Monoclinic BeAlGaO4 from first principles

BeAlGaO4 was derived from BeGa2O4 (P21/m) by replacing 50% of the Ga by Al in an ordered pattern.

Method
Structure relaxed by PBE in a DFT program. Also run on that structure: the hybrid HSE06+D4. Relaxed separately: the machine-learned potential MACE-MPA-0.

Computing times, on virtual CPUs of a shared Intel Xeon (Granite Rapids) server
Method | k-points | One run
PBE | 4×9×4 | 81 s on 1 CPU
r2SCAN | 4×9×4 | 44 s on 1 CPU
HSE06+D4 | 2×5×2 | 88 s on 1 CPU
MACE-MPA-0 | n/a | under 1 s on 1 CPU
One run is the wall time to compute the 14-atom cell from scratch, at fixed geometry with those k-points, plus any analysis of its bands, orbitals and charges, which differs between methods.

In PBE, the valence edge lies off the points of symmetry and was only roughly located, which at times puts the hole mass 10% or more off.

Properties
Property | Method and value
Band gap (eV) | PBE gives 3.36, HSE06+D4 gives 5.13
Formation energy (eV/atom) | PBE gives −2.461, MACE-MPA-0 gives −2.646
Volume per atom (Å³) | PBE gives 11.10, MACE-MPA-0 gives 11.12
Bulk modulus (GPa) | PBE gives 150, MACE-MPA-0 gives 146
Harmonic-mean electron mass (m_e) | PBE gives 0.413
Harmonic-mean hole mass (m_e) | PBE gives 2.64

In PBE the gap is indirect; the valence edge is mainly O p; the conduction edge is mainly Ga s and O s.

Stability
At 0 K, PBE finds no imaginary vibration at the zone centre. Its PBE energy of mixing from BeGa2O4 and BeAl2O4 in the P21/m structure is +7 meV/atom.

Structure
The crystal is monoclinic (P21/m). Its primitive cell in POSCAR format:
BeAlGaO4
1.0
7.6808 0 0.0213
0 2.9934 0
-3.7592 0 6.7513
Be O Al Ga
2 8 2 2
Direct
0.828 0.75 0.2344
0.172 0.25 0.7656
0.6839 0.75 0.3409
0.3161 0.25 0.6591
0.2916 0.75 0.3292
0.6718 0.75 0.9904
0.0518 0.75 0.7153
0.7084 0.25 0.6708
0.3282 0.25 0.0096
0.9482 0.25 0.2847
0.7926 0.75 0.602
0.2074 0.25 0.398
0.4147 0.75 0.1649
0.5853 0.25 0.8351

Be has 4 O at 1.67 to 1.70 Å; Al has 4 O at 1.74 to 1.81 Å; Ga has 4 O at 1.83 to 1.92 Å.